CaSb2TiO6 (R3)

CaSb2TiO6 was built from CaBi2TiO6 (R3) by replacing Bi by Sb.

How was it computed?
We optimised the atoms and lattice with plane-wave r2SCAN in our DFT code, keeping the symmetry. We then ran the hybrid HSE06 (VASP) on the result. For comparison we relaxed it with PBEsol (our DFT code).

Computing times, on virtual CPUs of a shared AMD EPYC server
Method | k-points | One run
r2SCAN (our DFT code) | 6×6×6 | 69 s on 1 CPU
PBEsol (our DFT code) | 6×6×6 | 33 s on 1 CPU
MS1 (VASP) | 6×6×6 | not given
HSE06 (VASP) | 3×3×3 | not given
DD-r2SCANH+SOC (our DFT code) | 3×3×3 | 4 min on 2 CPUs
RPA@r2SCAN (VASP) | n/a | not given
One run is the wall time to compute the 10-atom cell from scratch, at fixed geometry with those k-points, plus any analysis of its bands, orbitals and charges, which differs between methods. One run of DD-r2SCANH+SOC (our DFT code) leaves out the run for its permittivity. The RPA's time for a cell covers about twenty starts of its program, on the primitive cell and several k-meshes, which count as one run.

Spin-orbit coupling is left out of the properties listed below, though the crystal holds Sb.

Where are the atoms?
The crystal is trigonal (R3). Its primitive cell in JSON:
{"lattice_angstrom": [[2.9202, 1.686, 5.1595], [-2.9202, 1.686, 5.1595], [0.0, -3.372, 5.1595]], "species": ["O", "O", "O", "O", "O", "O", "Ca", "Ti", "Sb", "Sb"], "fractional": [[0.2091, 0.6823, 0.2969], [0.6823, 0.2969, 0.2091], [0.2969, 0.2091, 0.6823], [0.1995, 0.6965, 0.7337], [0.6965, 0.7337, 0.1995], [0.7337, 0.1995, 0.6965], [0.9976, 0.9976, 0.9976], [0.4931, 0.4931, 0.4931], [0.7975, 0.7975, 0.7975], [0.3099, 0.3099, 0.3099]]}

What is known of its stability?
At 0 K, r2SCAN finds no imaginary vibration at the zone centre. The RPA's numerical error is about 5 meV per atom in a crystal with a clear gap and 15 in one without, or at times three times that, so it doesn't resolve smaller differences. In RPA@r2SCAN (VASP), at the r2SCAN geometry, this crystal's formation energy from the elements is −2.267 eV/atom.

What does the calculation predict?
Property | Method and value
Band gap (eV) | r2SCAN gives 3.34, HSE06 gives 4.27, PBEsol gives 2.81
Formation energy (eV/atom) | r2SCAN gives −2.299, PBEsol gives −2.185
Volume per atom (Å³) | r2SCAN gives 15.24, PBEsol gives 14.42
Mean static permittivity | r2SCAN gives 13.3, PBEsol gives 17.7
Bulk modulus (GPa) | PBEsol gives 49

In r2SCAN the gap is indirect; the valence edge is mainly O p; the conduction edge is mainly Ti d.